Relaxed structures: LaLuO3

In LaLuO3, every Lu atom was replaced by Sc or Y. Each began in the structure of LaLuO3, and the atoms and the lattice relaxed within its symmetry.

LaLuO3 (R-3c), unstable to distortion according to a learned potential, relaxed in LDA (VASP):
{"group": "R-3c", "cell": {"a": 5.899, "c": 14.065}, "sites": [["La", "6a", 0, 0, 0.25], ["Lu", "6b", 0, 0, 0], ["O", "18e", 0, 0.3897, 0.25]]}

LaLuO3 (R-3c), unstable to distortion according to a learned potential, relaxed in MS2 (VASP):
{"group": "R-3c", "cell": {"a": 5.942, "c": 14.361}, "sites": [["La", "6a", 0, 0, 0.25], ["Lu", "6b", 0, 0, 0], ["O", "18e", 0, 0.3886, 0.25]]}

LaLuO3 (R-3c), unstable to distortion according to a learned potential, relaxed in PW91 (SIESTA):
{"group": "R-3c", "cell": {"a": 6.008, "c": 14.51}, "sites": [["La", "6a", 0, 0, 0.25], ["Lu", "6b", 0, 0, 0], ["O", "18e", 0, 0.3899, 0.25]]}

LaScO3 (R-3c), unstable to distortion according to a learned potential, relaxed in MS2 (VASP):
{"group": "R-3c", "cell": {"a": 5.767, "c": 13.879}, "sites": [["La", "6a", 0, 0, 0.25], ["O", "18e", 0, 0.4063, 0.25], ["Sc", "6b", 0, 0, 0]]}

LaScO3 (R-3c), unstable to distortion according to a learned potential, relaxed in PW91 (SIESTA):
{"group": "R-3c", "cell": {"a": 5.797, "c": 13.945}, "sites": [["La", "6a", 0, 0, 0.25], ["O", "18e", 0, 0.4106, 0.25], ["Sc", "6b", 0, 0, 0]]}

LaYO3 (R-3c), unstable to distortion according to a learned potential, relaxed in LDA (VASP):
{"group": "R-3c", "cell": {"a": 5.982, "c": 14.261}, "sites": [["La", "6a", 0, 0, 0.25], ["O", "18e", 0, 0.3822, 0.25], ["Y", "6b", 0, 0, 0]]}

LaYO3 (R-3c), unstable to distortion according to a learned potential, relaxed in MS2 (VASP):
{"group": "R-3c", "cell": {"a": 6.034, "c": 14.579}, "sites": [["La", "6a", 0, 0, 0.25], ["O", "18e", 0, 0.3809, 0.25], ["Y", "6b", 0, 0, 0]]}

LaYO3 (R-3c), unstable to distortion according to a learned potential, relaxed in PW91 (SIESTA):
{"group": "R-3c", "cell": {"a": 6.084, "c": 14.724}, "sites": [["La", "6a", 0, 0, 0.25], ["O", "18e", 0, 0.3833, 0.25], ["Y", "6b", 0, 0, 0]]}

LaScO3 (R-3c), held on the lattice of LaLuO3, relaxed in r2SCAN (VASP):
{"group": "R-3c", "cell": {"a": 5.971, "c": 14.393}, "sites": [["La", "6a", 0, 0, 0.25], ["O", "18e", 0, 0.4031, 0.25], ["Sc", "6b", 0, 0, 0]]}

LaScO3 (R-3c), held on the lattice of LaLuO3, relaxed in LDA (VASP):
{"group": "R-3c", "cell": {"a": 5.899, "c": 14.068}, "sites": [["La", "6a", 0, 0, 0.25], ["O", "18e", 0, 0.404, 0.25], ["Sc", "6b", 0, 0, 0]]}

LaScO3 (R-3c), held on the lattice of LaLuO3, relaxed in MS2 (VASP):
{"group": "R-3c", "cell": {"a": 5.941, "c": 14.358}, "sites": [["La", "6a", 0, 0, 0.25], ["O", "18e", 0, 0.4016, 0.25], ["Sc", "6b", 0, 0, 0]]}

LaScO3 (R-3c), held on the lattice of LaLuO3, relaxed in PW91 (SIESTA):
{"group": "R-3c", "cell": {"a": 6.008, "c": 14.51}, "sites": [["La", "6a", 0, 0, 0.25], ["O", "18e", 0, 0.4042, 0.25], ["Sc", "6b", 0, 0, 0]]}
